Sr4CaMn5O15 (P2/m)

The starting structure is that of Sr4CaFe5O15 (P2/m), with Fe replaced by Mn.

VASP relaxed the atoms and the lattice in PBE+U, with PBE PAW potentials (O, Ca_pv, Mn_pv, Sr_sv), a 520 eV cutoff, Gaussian smearing of 0.05 eV, U = 3.9 eV on Mn d and 3×6×3 k-points along the computed cell's own vectors. r2SCAN was run once at that geometry, with no U, from the same starting spins. The spins are collinear and spin–orbit coupling is left out, so no moment has an orbital part. An atom's moment is the part within a sphere round it, so the atoms' moments needn't add up to the cell's. In a test, such moments on V to Ni lay typically 0.2 to 0.4 μB from measured ordered moments. In a test, a search of spin orders like the one below ended with antiparallel spins for three in four known antiferromagnets, and with parallel ones for seven in eight ferromagnets.

Computing times, on virtual CPUs of a shared server
Method | k-points | Work | Runs | Total CPU time
PBE+U (VASP) | 3×6×3 | 1 cell of 25 atoms, relaxed | 9 | 6.6 h
r2SCAN (VASP) | 3×6×3 | 1 cell of 25 atoms, fixed geometry | 1 | 71 min
A total includes any relaxation, mostly from another method's geometry, and further runs for band edges, spin states, other properties or references, whose cells and meshes can differ.

The relaxed crystal lies within 0.1 Å of the higher symmetry P4/m. In a test of crystals so near a higher symmetry, about one in twenty had stopped over 1 meV per atom short of its minimum. In a metal, r2SCAN tends to overstate moments. The PBE+U formation energy is against the pure elements, each relaxed by the same method but with no U on Mn. It includes the fitted corrections of Wang et al. (2021) that the Materials Project uses: −0.687 eV for each O and −1.668 eV for each Mn. In a test on known compounds, such values lay typically 0.05 eV per atom from measured enthalpies, and over 0.18 in one case of ten. It doesn't show whether the crystal is stable against other compounds.

The crystal is monoclinic, P2/m (No. 10), with a = 8.571 Å, b = 3.916 Å, c = 8.586 Å, β = 90.1°. These and the sites are of the conventional cell, and the computed one has 25 atoms.

Element | Site | Position | Spin moment in PBE+U (μB) | Spin moment in r2SCAN (μB)
O | 1a | 0, 0, 0 | −0.03 | 0.04
O | 1e | 1/2, 1/2, 0 | 0.02 | −0.07
O | 1f | 0, 1/2, 1/2 | 0.05 | 0.07
O | 2m | 0.2062, 0, 0.5979 | −0.03 | 0.04
O | 2m | 0.4020, 0, 0.2059 | 0.06 | −0.03
O | 2n | 0.1024, 1/2, 0.7998 | 0.04 | 0.07
O | 2n | 0.1996, 1/2, 0.1018 | 0.04 | 0.00
O | 2n | 0.3034, 1/2, 0.4019 | 0.04 | 0.00
O | 2n | 0.5975, 1/2, 0.3040 | 0.04 | 0.00
Ca | 1g | 1/2, 0, 1/2 | 0.00 | 0.00
Mn | 1b | 0, 1/2, 0 | 3.19 | 2.79
Mn | 2n | 0.2028, 1/2, 0.5992 | 3.18 | 2.76
Mn | 2n | 0.4000, 1/2, 0.2021 | −3.20 | −2.72
Sr | 2m | 0.6988, 0, 0.1002 | 0.00 | 0.00
Sr | 2m | 0.0998, 0, 0.3007 | 0.00 | 0.00

Property | Method and value
Net spin moment of the 25-atom cell | PBE+U gives 3.70 μB, r2SCAN gives 3.16 μB
Formation energy | PBE+U gives −2.450 eV/atom
Volume | PBE+U gives 11.53 Å³ per atom

In PBE+U the state given has antiparallel spins that don't cancel, and no gap or one of under 0.1 eV. Its spins started with sizes of 5 μB on Mn. The crystal was first relaxed from a start with parallel spins, and two other patterns of signs were then tried at that geometry. The lower lay 8 meV per atom of Mn below the first state, so it was relaxed in its turn and is the one given. The first had parallel spins, with a net moment of 16.40 μB for this cell. So small a difference leaves the true order open. The relaxation kept the symmetry of the atoms and their starting spins. Any distortions of under 0.02 Å were then averaged out. r2SCAN reached another spin state than PBE+U did.